Crystal record: MgZn3Si4O12 (C2)

This crystal was built from ZnSiO3 (C2/c) by replacing 25% of the Zn by Mg in an ordered pattern.

Method
The geometry is from PBEsol (420 eV cutoff) under symmetry constraints. Single-point runs followed with the hybrid PBE0. Values from the machine-learned potential SevenNet-0 follow a separate relaxation.

Computing times, on virtual CPUs of a shared Intel Xeon (Granite Rapids) server
Method | k-points | One run
PBEsol | 4×4×4 | 2.7 min on 1 CPU
PBE0 | 2×2×2 | 2.3 min on 2 CPUs
SevenNet-0 | n/a | 1.5 s on 1 CPU
One run is the wall time to compute the 20-atom cell from scratch, at fixed geometry with those k-points, plus any analysis of its bands, orbitals and charges, which differs between methods.

The relaxed crystal lies within 0.1 Å of the higher symmetry I222. In a test of crystals so near a higher symmetry, about one in twenty had stopped over 1 meV per atom short of its minimum. The PBE0 k-mesh misses a band edge, which was reached by a step of 0.14 eV along the PBEsol bands.

Structure
data_MgZn3Si4O12
_symmetry_space_group_name_H-M 'C2'
_symmetry_Int_Tables_number 5
_cell_length_a 10.876
_cell_length_b 10.901
_cell_length_c 5.476
_cell_angle_alpha 90
_cell_angle_beta 120.23
_cell_angle_gamma 90
loop_
_atom_site_label
_atom_site_fract_x
_atom_site_fract_y
_atom_site_fract_z
O1 0.2536 0.9949 0.2393
O2 0.2523 0.0052 0.7379
O3 0.1049 0.3352 0.3551
O4 0.3916 0.1675 0.1426
O5 0.1081 0.8361 0.3589
O6 0.1046 0.1611 0.8543
Si1 0.2483 0.4187 0.5062
Si2 0.2491 0.5814 0.007
Mg1 0 0.7517 0.5
Zn1 0 0.2484 0.5
Zn2 0 0.7516 0
Zn3 0 0.2483 0

Properties
Method | Band gap (eV) | Formation energy (eV/atom) | Volume per atom (Å³) | Bulk modulus (GPa)
PBEsol | 3.67 | −2.415 | 14.02 | n/a
PBE0 | 6.34 | n/a | n/a | n/a
SevenNet-0 | n/a | −2.414 | 14.42 | 104

In PBEsol the gap is indirect; the valence edge is mainly O p; the conduction edge is mainly Zn s and O s. r2SCAN+D3(BJ)-ATM in a DFT program has no result, as its relaxation didn't settle in 14 steps. The force field rigid-ion Morse has no result, as it relaxes the crystal to another structure.

Stability
At 0 K, SevenNet-0 finds no imaginary vibration at the zone centre.